Relaxed structures: HfZr2Ti5N4

In HfZr2Ti5N4, one N atom in 12 (next to 1 Hf and 5 Ti) was replaced by C, O or P. All runs used one cell of 36 atoms, in which the atoms and the lattice relaxed.

HfZr2Ti5N4 (Pmm2), relaxed in r2SCAN:
{"group": "Pmm2", "cell": {"a": 3.133, "b": 7.379, "c": 7.131}, "sites": [["Hf", "1d", 0.5, 0.5, 0.7117], ["N", "1a", 0, 0, 0.9965], ["N", "1b", 0, 0.5, 0.4912], ["N", "1c", 0.5, 0, 0.4965], ["N", "1d", 0.5, 0.5, 0.0121], ["Ti", "1c", 0.5, 0, 0.1928], ["Ti", "1c", 0.5, 0, 0.8034], ["Ti", "1d", 0.5, 0.5, 0.2947], ["Ti", "2g", 0, 0.2963, 0.008], ["Zr", "2g", 0, 0.2052, 0.4926]]}

HfZr2Ti5N4 (Pmm2), relaxed in PBEsol:
{"group": "Pmm2", "cell": {"a": 3.11, "b": 7.327, "c": 7.083}, "sites": [["Hf", "1d", 0.5, 0.5, 0.7111], ["N", "1a", 0, 0, 0.9969], ["N", "1b", 0, 0.5, 0.4905], ["N", "1c", 0.5, 0, 0.4967], ["N", "1d", 0.5, 0.5, 0.0119], ["Ti", "1c", 0.5, 0, 0.1932], ["Ti", "1c", 0.5, 0, 0.8031], ["Ti", "1d", 0.5, 0.5, 0.2947], ["Ti", "2g", 0, 0.2964, 0.0082], ["Zr", "2g", 0, 0.2052, 0.4927]]}

HfZr2Ti5N4 (Pmm2), relaxed in HSE06:
{"group": "Pmm2", "cell": {"a": 3.115, "b": 7.34, "c": 7.113}, "sites": [["Hf", "1d", 0.5, 0.5, 0.7113], ["N", "1a", 0, 0, 0.9964], ["N", "1b", 0, 0.5, 0.4902], ["N", "1c", 0.5, 0, 0.4962], ["N", "1d", 0.5, 0.5, 0.0129], ["Ti", "1c", 0.5, 0, 0.1921], ["Ti", "1c", 0.5, 0, 0.8042], ["Ti", "1d", 0.5, 0.5, 0.2952], ["Ti", "2g", 0, 0.2976, 0.0088], ["Zr", "2g", 0, 0.2046, 0.492]]}

C substituting for N (next to 1 Hf and 5 Ti) in HfZr2Ti5N4 (Pmm2), 1 in 12, relaxed in r2SCAN:
36
Lattice="0 0 -7.1462 0 -7.3809 0 -9.4213 0 0" pbc="T T T"
Ti -6.257 -5.191 -7.091
Ti -3.14 -5.197 -7.091
Ti -0.024 -5.191 -7.091
C -7.851 -3.69 -7.056
N -4.707 -3.69 -7.062
N -1.574 -3.69 -7.062
Ti -6.257 -2.19 -7.091
Ti -3.14 -2.184 -7.091
Ti -0.024 -2.19 -7.091
Ti -7.851 0 -5.764
Ti -4.713 0 -5.769
Ti -1.568 0 -5.769
Ti -7.851 -3.69 -5.013
Ti -4.698 -3.69 -5.042
Ti -1.583 -3.69 -5.042
Zr -6.28 -5.869 -3.623
Zr -3.14 -5.868 -3.627
Zr -0.001 -5.869 -3.623
N -6.261 -3.69 -3.64
N -3.14 -3.69 -3.636
N -0.02 -3.69 -3.64
Zr -6.28 -1.512 -3.623
Zr -3.14 -1.512 -3.627
Zr -0.001 -1.512 -3.623
N -7.851 0 -3.598
N -4.709 0 -3.596
N -1.572 0 -3.596
Hf -7.851 -3.69 -2.084
Hf -4.703 -3.69 -2.062
Hf -1.578 -3.69 -2.062
Ti -7.851 0 -1.409
Ti -4.712 0 -1.403
Ti -1.569 0 -1.403
N -9.41 0 -0.025
N -6.293 0 -0.025
N -3.14 0 -0.023

C substituting for N (next to 1 Hf and 5 Ti) in HfZr2Ti5N4 (Pmm2), 1 in 12, relaxed in PBEsol:
36
Lattice="0 0 -7.097 0 -7.3307 0 -9.3516 0 0" pbc="T T T"
Ti -6.212 -5.156 -7.039
Ti -3.117 -5.16 -7.04
Ti -0.022 -5.156 -7.039
C -7.793 -3.665 -7.011
N -4.671 -3.665 -7.014
N -1.564 -3.665 -7.014
Ti -6.212 -2.175 -7.039
Ti -3.117 -2.171 -7.04
Ti -0.022 -2.175 -7.039
Ti -7.793 0 -5.723
Ti -4.677 0 -5.726
Ti -1.557 0 -5.726
Ti -7.793 -3.665 -4.978
Ti -4.665 -3.665 -5.007
Ti -1.57 -3.665 -5.007
Zr -6.233 -5.83 -3.598
Zr -3.117 -5.829 -3.602
Zr -0.001 -5.83 -3.598
N -6.215 -3.665 -3.619
N -3.117 -3.665 -3.615
N -0.02 -3.665 -3.619
Zr -6.233 -1.501 -3.598
Zr -3.117 -1.502 -3.602
Zr -0.001 -1.501 -3.598
N -7.793 0 -3.572
N -4.674 0 -3.57
N -1.56 0 -3.57
Hf -7.793 -3.665 -2.074
Hf -4.669 -3.665 -2.051
Hf -1.565 -3.665 -2.051
Ti -7.793 0 -1.4
Ti -4.677 0 -1.396
Ti -1.558 0 -1.396
N -9.344 0 -0.022
N -6.242 0 -0.022
N -3.117 0 -0.021

C substituting for N (next to 1 Hf and 5 Ti) in HfZr2Ti5N4 (Pmm2), 1 in 12, relaxed in HSE06:
36
Lattice="0 0 -7.1258 0 -7.344 0 -9.3677 0 0" pbc="T T T"
Ti -6.22 -5.158 -7.067
Ti -3.123 -5.162 -7.065
Ti -0.025 -5.158 -7.067
Ti -6.22 -2.186 -7.067
Ti -3.123 -2.182 -7.065
Ti -0.025 -2.186 -7.067
C -7.806 -3.672 -7.031
N -4.682 -3.672 -7.036
N -1.563 -3.672 -7.036
Ti -7.806 0 -5.751
Ti -4.687 0 -5.757
Ti -1.558 0 -5.757
Ti -7.806 -3.672 -4.998
Ti -4.668 -3.672 -5.024
Ti -1.578 -3.672 -5.024
Zr -6.244 -5.844 -3.615
Zr -3.123 -5.844 -3.62
Zr -0.001 -5.844 -3.615
N -6.226 -3.672 -3.64
N -3.123 -3.672 -3.632
N -0.02 -3.672 -3.64
Zr -6.244 -1.5 -3.615
Zr -3.123 -1.5 -3.62
Zr -0.001 -1.5 -3.615
N -7.806 0 -3.591
N -4.683 0 -3.587
N -1.562 0 -3.587
Hf -7.806 -3.672 -2.08
Hf -4.676 -3.672 -2.059
Hf -1.569 -3.672 -2.059
Ti -7.806 0 -1.4
Ti -4.686 0 -1.393
Ti -1.56 0 -1.393
N -9.354 0 -0.025
N -6.259 0 -0.025
N -3.123 0 -0.021

O substituting for N (next to 1 Hf and 5 Ti) in HfZr2Ti5N4 (Pmm2), 1 in 12, relaxed in r2SCAN:
36
Lattice="0 0 -7.118 0 -7.3911 0 -9.3972 0 0" pbc="T T T"
Ti -6.239 -5.248 -7.064
Ti -3.132 -5.204 -7.061
Ti -0.026 -5.248 -7.064
Ti -3.132 -2.187 -7.061
Ti -6.239 -2.143 -7.064
Ti -0.026 -2.143 -7.064
O -7.831 -3.696 -7.03
N -4.701 -3.696 -7.029
N -1.564 -3.696 -7.029
Ti -7.831 0 -5.749
Ti -4.689 0 -5.743
Ti -1.576 0 -5.743
Ti -7.831 -3.696 -5.018
Ti -4.705 -3.696 -5.019
Ti -1.56 -3.696 -5.019
Zr -9.396 -5.873 -3.614
Zr -6.266 -5.873 -3.614
Zr -3.132 -5.873 -3.609
N -9.387 -3.696 -3.618
N -6.275 -3.696 -3.618
N -3.132 -3.696 -3.621
Zr -9.396 -1.518 -3.614
Zr -6.266 -1.518 -3.614
Zr -3.132 -1.519 -3.609
N -7.831 0 -3.586
N -4.7 0 -3.584
N -1.565 0 -3.584
Hf -7.831 -3.696 -2.051
Hf -4.703 -3.696 -2.05
Hf -1.562 -3.696 -2.05
Ti -7.831 0 -1.4
Ti -4.689 0 -1.402
Ti -1.576 0 -1.402
N -6.256 0 -0.028
N -3.132 0 -0.025
N -0.009 0 -0.028

O substituting for N (next to 1 Hf and 5 Ti) in HfZr2Ti5N4 (Pmm2), 1 in 12, relaxed in PBEsol:
36
Lattice="0 0 -7.0708 0 -7.3385 0 -9.3275 0 0" pbc="T T T"
Ti -6.193 -5.204 -7.015
Ti -3.109 -5.165 -7.012
Ti -0.025 -5.204 -7.015
O -7.773 -3.669 -6.984
N -4.665 -3.669 -6.984
N -1.553 -3.669 -6.984
Ti -3.109 -2.174 -7.012
Ti -6.193 -2.135 -7.015
Ti -0.025 -2.135 -7.015
Ti -7.773 0 -5.708
Ti -4.655 0 -5.703
Ti -1.563 0 -5.703
Ti -7.773 -3.669 -4.985
Ti -4.67 -3.669 -4.985
Ti -1.548 -3.669 -4.985
Zr -9.326 -5.832 -3.589
Zr -6.22 -5.832 -3.589
Zr -3.109 -5.831 -3.585
N -9.316 -3.669 -3.599
N -6.229 -3.669 -3.599
N -3.109 -3.669 -3.602
Zr -9.326 -1.507 -3.589
Zr -6.22 -1.507 -3.589
Zr -3.109 -1.507 -3.585
N -7.773 0 -3.56
N -4.664 0 -3.559
N -1.554 0 -3.559
Hf -7.773 -3.669 -2.042
Hf -4.668 -3.669 -2.042
Hf -1.551 -3.669 -2.042
Ti -7.773 0 -1.393
Ti -4.655 0 -1.394
Ti -1.563 0 -1.394
N -6.211 0 -0.024
N -3.109 0 -0.022
N -0.007 0 -0.024

O substituting for N (next to 1 Hf and 5 Ti) in HfZr2Ti5N4 (Pmm2), 1 in 12, relaxed in HSE06:
36
Lattice="0 0 -7.0976 0 -7.3519 0 -9.3456 0 0" pbc="T T T"
Ti -6.202 -5.215 -7.039
Ti -3.115 -5.169 -7.036
Ti -0.028 -5.215 -7.039
O -7.788 -3.676 -7.004
N -4.674 -3.676 -7.003
N -1.556 -3.676 -7.003
Ti -3.115 -2.183 -7.036
Ti -6.202 -2.137 -7.039
Ti -0.028 -2.137 -7.039
Ti -7.788 0 -5.737
Ti -4.662 0 -5.731
Ti -1.568 0 -5.731
Ti -7.788 -3.676 -5
Ti -4.679 -3.676 -5.001
Ti -1.552 -3.676 -5.001
Zr -9.344 -5.846 -3.607
Zr -6.232 -5.846 -3.607
Zr -3.115 -5.846 -3.602
N -9.336 -3.676 -3.616
N -6.24 -3.676 -3.616
N -3.115 -3.676 -3.618
Zr -9.344 -1.506 -3.607
Zr -6.232 -1.506 -3.607
Zr -3.115 -1.506 -3.602
N -7.788 0 -3.577
N -4.674 0 -3.576
N -1.556 0 -3.576
Hf -7.788 -3.676 -2.046
Hf -4.677 -3.676 -2.047
Hf -1.554 -3.676 -2.047
Ti -7.788 0 -1.39
Ti -4.663 0 -1.392
Ti -1.567 0 -1.392
N -6.221 0 -0.029
N -3.115 0 -0.026
N -0.009 0 -0.029

P substituting for N (next to 1 Hf and 5 Ti) in HfZr2Ti5N4 (Pmm2), 1 in 12, relaxed in r2SCAN:
36
Lattice="0 0 -7.2232 0 -7.409 0 -9.5139 0 0" pbc="T T T"
Ti -6.148 -5.3 -7.175
Ti -0.195 -5.3 -7.175
Ti -3.171 -5.228 -7.17
Ti -3.171 -2.181 -7.17
Ti -6.148 -2.109 -7.175
Ti -0.195 -2.109 -7.175
P -7.928 -3.705 -7.113
N -4.716 -3.705 -7.137
N -1.626 -3.705 -7.137
Ti -7.928 0 -5.826
Ti -4.729 0 -5.829
Ti -1.614 0 -5.829
Ti -4.726 -3.705 -5.091
Ti -1.617 -3.705 -5.091
Ti -7.928 -3.705 -4.903
Zr -6.342 -5.903 -3.662
Zr -3.171 -5.895 -3.67
Zr -0.001 -5.903 -3.662
N -6.257 -3.705 -3.669
N -3.171 -3.705 -3.666
N -0.086 -3.705 -3.669
Zr -6.342 -1.506 -3.662
Zr -3.171 -1.514 -3.67
Zr -0.001 -1.506 -3.662
N -7.928 0 -3.646
N -4.75 0 -3.635
N -1.592 0 -3.635
Hf -7.928 -3.705 -2.235
Hf -4.735 -3.705 -2.087
Hf -1.607 -3.705 -2.087
Ti -7.928 0 -1.436
Ti -4.729 0 -1.421
Ti -1.613 0 -1.421
N -9.493 0 -0.035
N -6.363 0 -0.035
N -3.171 0 -0.026

P substituting for N (next to 1 Hf and 5 Ti) in HfZr2Ti5N4 (Pmm2), 1 in 12, relaxed in PBEsol:
36
Lattice="0 0 -7.1724 0 -7.3592 0 -9.4418 0 0" pbc="T T T"
Ti -6.104 -5.265 -7.123
Ti -0.191 -5.265 -7.123
Ti -3.147 -5.19 -7.118
P -7.868 -3.68 -7.065
N -4.675 -3.68 -7.087
N -1.619 -3.68 -7.087
Ti -3.147 -2.169 -7.118
Ti -6.104 -2.094 -7.123
Ti -0.191 -2.094 -7.123
Ti -7.868 0 -5.786
Ti -4.695 0 -5.786
Ti -1.6 0 -5.786
Ti -4.695 -3.68 -5.056
Ti -1.599 -3.68 -5.056
Ti -7.868 -3.68 -4.87
Zr -6.292 -5.864 -3.636
Zr -3.147 -5.853 -3.643
Zr -0.003 -5.864 -3.636
N -6.213 -3.68 -3.647
N -3.147 -3.68 -3.647
N -0.082 -3.68 -3.647
Zr -6.292 -1.495 -3.636
Zr -3.147 -1.506 -3.643
Zr -0.003 -1.495 -3.636
N -7.868 0 -3.619
N -4.713 0 -3.609
N -1.581 0 -3.609
Hf -7.868 -3.68 -2.222
Hf -4.702 -3.68 -2.075
Hf -1.593 -3.68 -2.075
Ti -7.868 0 -1.424
Ti -4.695 0 -1.414
Ti -1.6 0 -1.414
N -9.433 0 -0.03
N -6.304 0 -0.03
N -3.147 0 -0.023

P substituting for N (next to 1 Hf and 5 Ti) in HfZr2Ti5N4 (Pmm2), 1 in 12, relaxed in HSE06:
36
Lattice="0 0 -7.2043 0 -7.3694 0 -9.4611 0 0" pbc="T T T"
Ti -6.111 -5.267 -7.15
Ti -0.197 -5.267 -7.15
Ti -6.111 -2.102 -7.15
Ti -0.197 -2.102 -7.15
Ti -3.154 -5.192 -7.145
P -7.884 -3.685 -7.09
N -4.694 -3.685 -7.111
N -1.613 -3.685 -7.111
Ti -3.154 -2.177 -7.145
Ti -7.884 0 -5.814
Ti -4.701 0 -5.817
Ti -1.607 0 -5.817
Ti -4.696 -3.685 -5.073
Ti -1.611 -3.685 -5.073
Ti -7.884 -3.685 -4.891
Zr -9.46 -5.876 -3.657
Zr -6.309 -5.876 -3.657
Zr -3.154 -5.869 -3.668
N -6.222 -3.685 -3.668
N -3.154 -3.685 -3.662
N -0.086 -3.685 -3.668
Zr -9.46 -1.494 -3.657
Zr -6.309 -1.494 -3.657
Zr -3.154 -1.5 -3.668
N -7.884 0 -3.64
N -4.726 0 -3.625
N -1.582 0 -3.625
Hf -7.884 -3.685 -2.229
Hf -4.709 -3.685 -2.084
Hf -1.599 -3.685 -2.084
Ti -7.884 0 -1.427
Ti -4.702 0 -1.409
Ti -1.605 0 -1.409
N -9.435 0 -0.04
N -6.334 0 -0.04
N -3.154 0 -0.026
